Computed properties of CsCaP (P-62m)

CsCaP was built from NaCaP (P-62m) by replacing Na by Cs.

Method
Structure relaxed by r2SCAN in the program VASP. Also run on that structure: the hybrid HSE06 (VASP). Relaxed separately: PBEsol (VASP) and the machine-learned potential PET-MAD-S 1.6+D3(BJ).

Computing times, on virtual CPUs of a shared Intel Xeon server
Method | k-points | One run
r2SCAN (VASP) | 4×4×5 | not given
r2SCAN (GPAW) | 4×4×5 | 6.3 min on 2 CPUs
PBEsol (VASP) | 4×4×5 | not given
SCAN (GPAW) | 4×4×5 | 5.6 min on 2 CPUs
TASK (GPAW) | 4×4×5 | 5.8 min on 2 CPUs
CAM-B3LYP (VASP) | 2×2×3 | not given
HSE06 (VASP) | 3×3×4 | not given
PET-MAD-S 1.6+D3(BJ) | n/a | under 1 s on 1 CPU
One run is the wall time to compute the 9-atom cell from scratch, at fixed geometry with those k-points, plus any analysis of its bands, orbitals and charges, which differs between methods. Semilocal runs correct the energies, forces and stresses of HSE06 (VASP) for a coarse k-mesh, and a single run's time leaves them out.

A machine-learned potential finds that this structure, once disturbed, distorts and gains at least 410 meV per atom. The formation energy's elemental references include orthorhombic P. The HSE06 k-mesh is coarse, which can put its gap about 0.1 eV off.

Properties
Method | Band gap (eV) | Formation energy (eV/atom) | Volume per atom (Å³) | Highest TO phonon at Γ (cm⁻¹)
r2SCAN | 0.02 | −0.274 | 33.18 | n/a
HSE06 | 0.20 | n/a | n/a | n/a
PBEsol | 0.00 | −0.216 | 31.42 | 257
PET-MAD-S 1.6+D3(BJ) | n/a | −0.315 | 32.09 | 274

TASK in the program GPAW disagrees on the band gap, giving 0.82 eV.

Stability
At 0 K, PBEsol finds it unstable, with imaginary vibration at the zone centre (down to 131i cm⁻¹).

Structure
The crystal is hexagonal (P-62m). Its primitive cell in POSCAR format:
CsCaP
1.0
8.6561 0 0
-4.328 7.4964 0
0 0 4.602
Cs P Ca
3 3 3
Direct
0 0.7466 0
0.7466 0 0
0.2534 0.2534 0
0 0 0.5
0.6667 0.3333 0
0.3333 0.6667 0
0 0.4179 0.5
0.4179 0 0.5
0.5821 0.5821 0.5